Relaxed structures: Pt3B2

In Pt3B2, one B atom in 16 was replaced by C, N or Ga. All runs used one cell of 40 atoms, in which the atoms and the lattice relaxed.

Pt3B2 (R-3c), relaxed in r2SCAN+rVV10+SOC:
{"group": "R-3c", "cell": {"a": 5.913, "c": 12.028}, "sites": [["B", "12c", 0, 0, 0.1523], ["Pt", "18e", 0, 0.3265, 0.75]]}

Pt3B2 (R-3c), relaxed in HSEsol:
{"group": "R-3c", "cell": {"a": 5.861, "c": 12.022}, "sites": [["B", "12c", 0, 0, 0.1502], ["Pt", "18e", 0, 0.3241, 0.75]]}

C substituting for B in Pt3B2 (R-3c), 1 in 16, relaxed in r2SCAN:
{"group": "R3", "cell": {"a": 11.847, "c": 12.112}, "sites": [["B", "3a", 0, 0, 0.3618], ["B", "3a", 0, 0, 0.6546], ["B", "3a", 0, 0, 0.8427], ["B", "9b", 0.0009, 0.5011, 0.8508], ["B", "9b", 0.1656, 0.8312, 0.984], ["B", "9b", 0.1663, 0.8328, 0.4867], ["B", "9b", 0.1669, 0.3344, 0.6795], ["C", "3a", 0, 0, 0.1423], ["Pt", "9b", 0.0002, 0.6618, 0.7494], ["Pt", "9b", 0.0029, 0.3346, 0.5839], ["Pt", "9b", 0.004, 0.8337, 0.5837], ["Pt", "9b", 0.0041, 0.1668, 0.081], ["Pt", "9b", 0.1598, 0.1597, 0.2515], ["Pt", "9b", 0.1643, 0, 0.7493], ["Pt", "9b", 0.1653, 0.4945, 0.0849], ["Pt", "9b", 0.1667, 0.6703, 0.5815]]}

C substituting for B in Pt3B2 (R-3c), 1 in 16, relaxed in PBEsol:
{"group": "R3", "cell": {"a": 11.844, "c": 11.918}, "sites": [["B", "3a", 0, 0, 0.3623], ["B", "3a", 0, 0, 0.6532], ["B", "3a", 0, 0, 0.8441], ["B", "9b", 0.001, 0.5008, 0.851], ["B", "9b", 0.1657, 0.8316, 0.9841], ["B", "9b", 0.1664, 0.8326, 0.4858], ["B", "9b", 0.1668, 0.3343, 0.6803], ["C", "3a", 0, 0, 0.1452], ["Pt", "9b", 0.0002, 0.662, 0.7491], ["Pt", "9b", 0.0033, 0.3349, 0.5837], ["Pt", "9b", 0.0037, 0.1663, 0.0815], ["Pt", "9b", 0.0039, 0.8335, 0.5832], ["Pt", "9b", 0.1598, 0.1598, 0.2512], ["Pt", "9b", 0.1641, 0.0001, 0.749], ["Pt", "9b", 0.1652, 0.4945, 0.0847], ["Pt", "9b", 0.1665, 0.6701, 0.5815]]}

C substituting for B in Pt3B2 (R-3c), 1 in 16, relaxed in r2SCAN+rVV10+SOC:
{"group": "R3", "cell": {"a": 11.849, "c": 11.969}, "sites": [["B", "3a", 0, 0, 0.3617], ["B", "3a", 0, 0, 0.6551], ["B", "3a", 0, 0, 0.8425], ["B", "9b", 0.001, 0.501, 0.8501], ["B", "9b", 0.1657, 0.8314, 0.9847], ["B", "9b", 0.1662, 0.8327, 0.4872], ["B", "9b", 0.1669, 0.3341, 0.679], ["C", "3a", 0, 0, 0.1429], ["Pt", "9b", 0.0003, 0.6626, 0.7494], ["Pt", "9b", 0.0025, 0.3346, 0.5838], ["Pt", "9b", 0.0031, 0.1661, 0.0812], ["Pt", "9b", 0.0032, 0.8336, 0.5835], ["Pt", "9b", 0.1606, 0.1606, 0.2514], ["Pt", "9b", 0.1649, 0.0001, 0.7493], ["Pt", "9b", 0.1653, 0.4951, 0.0847], ["Pt", "9b", 0.1665, 0.6695, 0.5815]]}

C substituting for B in Pt3B2 (R-3c), 1 in 16, relaxed in HSE06:
{"group": "R3", "cell": {"a": 11.781, "c": 12.105}, "sites": [["B", "3a", 0, 0, 0.3635], ["B", "3a", 0, 0, 0.6522], ["B", "3a", 0, 0, 0.8442], ["B", "9b", 0.0009, 0.5008, 0.8525], ["B", "9b", 0.1652, 0.8312, 0.9829], ["B", "9b", 0.1663, 0.8327, 0.4846], ["B", "9b", 0.1668, 0.3346, 0.6808], ["C", "3a", 0, 0, 0.1445], ["Pt", "9b", 0.0002, 0.8412, 0.2515], ["Pt", "9b", 0.0003, 0.6612, 0.7491], ["Pt", "9b", 0.0039, 0.3352, 0.584], ["Pt", "9b", 0.0044, 0.1663, 0.0813], ["Pt", "9b", 0.0048, 0.8336, 0.5833], ["Pt", "9b", 0.1635, 0.0001, 0.7489], ["Pt", "9b", 0.1652, 0.4936, 0.0851], ["Pt", "9b", 0.1667, 0.671, 0.5812]]}

C substituting for B in Pt3B2 (R-3c), 1 in 16, relaxed in HSEsol:
{"group": "R3", "cell": {"a": 11.758, "c": 11.926}, "sites": [["B", "3a", 0, 0, 0.364], ["B", "3a", 0, 0, 0.6519], ["B", "3a", 0, 0, 0.8445], ["B", "9b", 0.0009, 0.5007, 0.8524], ["B", "9b", 0.1653, 0.8314, 0.983], ["B", "9b", 0.1663, 0.8326, 0.4844], ["B", "9b", 0.1668, 0.3345, 0.681], ["C", "3a", 0, 0, 0.1454], ["Pt", "9b", 0.0001, 0.841, 0.2514], ["Pt", "9b", 0.0004, 0.6614, 0.749], ["Pt", "9b", 0.0039, 0.3353, 0.5839], ["Pt", "9b", 0.0041, 0.166, 0.0814], ["Pt", "9b", 0.0045, 0.8335, 0.5832], ["Pt", "9b", 0.1636, 0.0001, 0.7488], ["Pt", "9b", 0.1652, 0.4938, 0.085], ["Pt", "9b", 0.1666, 0.6707, 0.5812]]}

N substituting for B in Pt3B2 (R-3c), 1 in 16, relaxed in r2SCAN:
{"group": "R3", "cell": {"a": 11.836, "c": 12.184}, "sites": [["B", "3a", 0, 0, 0.3542], ["B", "3a", 0, 0, 0.6547], ["B", "3a", 0, 0, 0.8432], ["B", "9b", 0.0002, 0.5003, 0.1549], ["B", "9b", 0.0003, 0.5016, 0.8496], ["B", "9b", 0.1664, 0.334, 0.6808], ["B", "9b", 0.1666, 0.8319, 0.9849], ["N", "3a", 0, 0, 0.1327], ["Pt", "9b", 0.0006, 0.3319, 0.5833], ["Pt", "9b", 0.0014, 0.6625, 0.7513], ["Pt", "9b", 0.0044, 0.8342, 0.5848], ["Pt", "9b", 0.0058, 0.172, 0.0774], ["Pt", "9b", 0.1641, 0.1631, 0.2544], ["Pt", "9b", 0.1643, 0.0002, 0.7504], ["Pt", "9b", 0.1663, 0.4964, 0.0845], ["Pt", "9b", 0.1673, 0.6708, 0.5822]]}

N substituting for B in Pt3B2 (R-3c), 1 in 16, relaxed in PBEsol:
{"group": "R3", "cell": {"a": 11.863, "c": 11.917}, "sites": [["B", "3a", 0, 0, 0.3539], ["B", "3a", 0, 0, 0.6535], ["B", "3a", 0, 0, 0.8437], ["B", "9b", 0.1657, 0.8324, 0.1831], ["B", "9b", 0.1663, 0.3335, 0.681], ["B", "9b", 0.1664, 0.8331, 0.4876], ["B", "9b", 0.1666, 0.832, 0.9851], ["N", "3a", 0, 0, 0.1318], ["Pt", "9b", 0.0008, 0.3358, 0.2502], ["Pt", "9b", 0.001, 0.6631, 0.7511], ["Pt", "9b", 0.0039, 0.834, 0.5842], ["Pt", "9b", 0.0045, 0.1706, 0.0796], ["Pt", "9b", 0.1642, 0.0004, 0.7504], ["Pt", "9b", 0.1642, 0.1636, 0.2534], ["Pt", "9b", 0.1663, 0.4965, 0.0838], ["Pt", "9b", 0.167, 0.67, 0.5829]]}

N substituting for B in Pt3B2 (R-3c), 1 in 16, relaxed in r2SCAN+rVV10+SOC:
{"group": "R3", "cell": {"a": 11.852, "c": 12.005}, "sites": [["B", "3a", 0, 0, 0.355], ["B", "3a", 0, 0, 0.655], ["B", "3a", 0, 0, 0.8423], ["B", "9b", 0.0004, 0.5014, 0.8486], ["B", "9b", 0.1661, 0.3335, 0.6795], ["B", "9b", 0.1664, 0.8331, 0.4888], ["B", "9b", 0.1666, 0.8321, 0.9861], ["N", "3a", 0, 0, 0.1338], ["Pt", "9b", 0.0005, 0.3324, 0.5834], ["Pt", "9b", 0.0014, 0.6638, 0.7512], ["Pt", "9b", 0.0033, 0.8341, 0.5843], ["Pt", "9b", 0.0038, 0.1696, 0.0783], ["Pt", "9b", 0.1649, 0.1643, 0.2542], ["Pt", "9b", 0.165, 0.0004, 0.7502], ["Pt", "9b", 0.1661, 0.4969, 0.0842], ["Pt", "9b", 0.167, 0.6695, 0.5825]]}

N substituting for B in Pt3B2 (R-3c), 1 in 16, relaxed in HSE06:
{"group": "R3", "cell": {"a": 11.754, "c": 12.209}, "sites": [["B", "3a", 0, 0, 0.3552], ["B", "3a", 0, 0, 0.6524], ["B", "3a", 0, 0, 0.8443], ["B", "9b", 0.0001, 0.4999, 0.1532], ["B", "9b", 0.1655, 0.832, 0.1833], ["B", "9b", 0.1657, 0.3345, 0.6818], ["B", "9b", 0.1661, 0.8316, 0.9844], ["N", "3a", 0, 0, 0.1372], ["Pt", "9b", 0.0007, 0.3326, 0.5835], ["Pt", "9b", 0.0013, 0.6622, 0.7511], ["Pt", "9b", 0.0051, 0.834, 0.5847], ["Pt", "9b", 0.0064, 0.1701, 0.0766], ["Pt", "9b", 0.1637, 0.1628, 0.2545], ["Pt", "9b", 0.1637, 0.0002, 0.7502], ["Pt", "9b", 0.1665, 0.496, 0.0851], ["Pt", "9b", 0.1673, 0.6716, 0.5819]]}

N substituting for B in Pt3B2 (R-3c), 1 in 16, relaxed in HSEsol:
{"group": "R3", "cell": {"a": 11.753, "c": 11.966}, "sites": [["B", "3a", 0, 0, 0.3563], ["B", "3a", 0, 0, 0.6518], ["B", "3a", 0, 0, 0.8441], ["B", "9b", 0.1656, 0.3342, 0.6817], ["B", "9b", 0.1659, 0.8323, 0.1835], ["B", "9b", 0.1661, 0.8317, 0.9846], ["B", "9b", 0.1667, 0.8332, 0.4863], ["N", "3a", 0, 0, 0.1371], ["Pt", "9b", 0.0001, 0.3349, 0.2504], ["Pt", "9b", 0.0013, 0.6627, 0.7508], ["Pt", "9b", 0.0047, 0.8339, 0.5843], ["Pt", "9b", 0.0053, 0.1685, 0.0779], ["Pt", "9b", 0.1638, 0.1633, 0.2539], ["Pt", "9b", 0.1639, 0.0004, 0.75], ["Pt", "9b", 0.1663, 0.4961, 0.0847], ["Pt", "9b", 0.1671, 0.6709, 0.5821]]}

Ga substituting for B in Pt3B2 (R-3c), 1 in 16, relaxed in r2SCAN:
{"group": "R3", "cell": {"a": 11.945, "c": 12.169}, "sites": [["B", "3a", 0, 0, 0.3404], ["B", "3a", 0, 0, 0.6591], ["B", "3a", 0, 0, 0.8511], ["B", "9b", 0.0028, 0.5003, 0.153], ["B", "9b", 0.0063, 0.5075, 0.3522], ["B", "9b", 0.1641, 0.3381, 0.976], ["B", "9b", 0.1648, 0.8253, 0.1852], ["Ga", "3a", 0, 0, 0.1031], ["Pt", "9b", 0.0001, 0.8349, 0.2486], ["Pt", "9b", 0.0034, 0.3221, 0.5835], ["Pt", "9b", 0.0044, 0.6677, 0.0872], ["Pt", "9b", 0.0061, 0.8371, 0.586], ["Pt", "9b", 0.0077, 0.1981, 0.0838], ["Pt", "9b", 0.1611, 0.0012, 0.7564], ["Pt", "9b", 0.166, 0.6699, 0.5908], ["Pt", "9b", 0.1677, 0.0043, 0.4128]]}

Ga substituting for B in Pt3B2 (R-3c), 1 in 16, relaxed in PBEsol:
{"group": "R3", "cell": {"a": 11.964, "c": 11.919}, "sites": [["B", "3a", 0, 0, 0.3392], ["B", "3a", 0, 0, 0.6596], ["B", "3a", 0, 0, 0.8509], ["B", "9b", 0.0033, 0.5005, 0.1527], ["B", "9b", 0.0064, 0.5079, 0.3533], ["B", "9b", 0.1641, 0.3385, 0.9754], ["B", "9b", 0.1644, 0.8254, 0.186], ["Ga", "3a", 0, 0, 0.0923], ["Pt", "9b", 0.0034, 0.3215, 0.5847], ["Pt", "9b", 0.0052, 0.6677, 0.0867], ["Pt", "9b", 0.0056, 0.8372, 0.5865], ["Pt", "9b", 0.0071, 0.1977, 0.0852], ["Pt", "9b", 0.1615, 0.0011, 0.7575], ["Pt", "9b", 0.1641, 0.1638, 0.2475], ["Pt", "9b", 0.1654, 0.6697, 0.5909], ["Pt", "9b", 0.1675, 0.0041, 0.413]]}

Ga substituting for B in Pt3B2 (R-3c), 1 in 16, relaxed in r2SCAN+rVV10+SOC:
{"group": "R3", "cell": {"a": 11.956, "c": 11.996}, "sites": [["B", "3a", 0, 0, 0.3399], ["B", "3a", 0, 0, 0.6605], ["B", "3a", 0, 0, 0.8496], ["B", "9b", 0.003, 0.5005, 0.1538], ["B", "9b", 0.0064, 0.5078, 0.3516], ["B", "9b", 0.1643, 0.8254, 0.1851], ["B", "9b", 0.1643, 0.3383, 0.9766], ["Ga", "3a", 0, 0, 0.0976], ["Pt", "9b", 0.0027, 0.3219, 0.5843], ["Pt", "9b", 0.0041, 0.6671, 0.0868], ["Pt", "9b", 0.005, 0.8371, 0.5861], ["Pt", "9b", 0.0065, 0.197, 0.0846], ["Pt", "9b", 0.1621, 0.0011, 0.7568], ["Pt", "9b", 0.1649, 0.1646, 0.248], ["Pt", "9b", 0.1659, 0.6691, 0.5907], ["Pt", "9b", 0.1672, 0.0035, 0.4131]]}

Ga substituting for B in Pt3B2 (R-3c), 1 in 16, relaxed in HSE06:
{"group": "R3", "cell": {"a": 11.877, "c": 12.167}, "sites": [["B", "3a", 0, 0, 0.3371], ["B", "3a", 0, 0, 0.6591], ["B", "3a", 0, 0, 0.8536], ["B", "9b", 0.0039, 0.4998, 0.1519], ["B", "9b", 0.0072, 0.5087, 0.3552], ["B", "9b", 0.1627, 0.339, 0.9738], ["B", "9b", 0.1647, 0.8246, 0.1854], ["Ga", "3a", 0, 0, 0.093], ["Pt", "9b", 0.0041, 0.32, 0.5844], ["Pt", "9b", 0.0055, 0.6667, 0.0873], ["Pt", "9b", 0.0065, 0.8374, 0.5868], ["Pt", "9b", 0.0083, 0.2001, 0.085], ["Pt", "9b", 0.1601, 0.001, 0.7583], ["Pt", "9b", 0.1647, 0.1639, 0.2466], ["Pt", "9b", 0.1651, 0.6699, 0.5925], ["Pt", "9b", 0.1673, 0.0046, 0.4118]]}

Ga substituting for B in Pt3B2 (R-3c), 1 in 16, relaxed in HSEsol:
{"group": "R3", "cell": {"a": 11.855, "c": 11.975}, "sites": [["B", "3a", 0, 0, 0.3378], ["B", "3a", 0, 0, 0.6595], ["B", "3a", 0, 0, 0.8527], ["B", "9b", 0.0038, 0.5001, 0.1521], ["B", "9b", 0.0068, 0.5085, 0.355], ["B", "9b", 0.1631, 0.3389, 0.9739], ["B", "9b", 0.1647, 0.825, 0.1856], ["Ga", "3a", 0, 0, 0.0923], ["Pt", "9b", 0.0038, 0.3204, 0.5847], ["Pt", "9b", 0.0055, 0.6669, 0.0869], ["Pt", "9b", 0.006, 0.8373, 0.5868], ["Pt", "9b", 0.0077, 0.1988, 0.0852], ["Pt", "9b", 0.1606, 0.0009, 0.7582], ["Pt", "9b", 0.1645, 0.1638, 0.2466], ["Pt", "9b", 0.1652, 0.6698, 0.592], ["Pt", "9b", 0.1673, 0.0043, 0.4121]]}
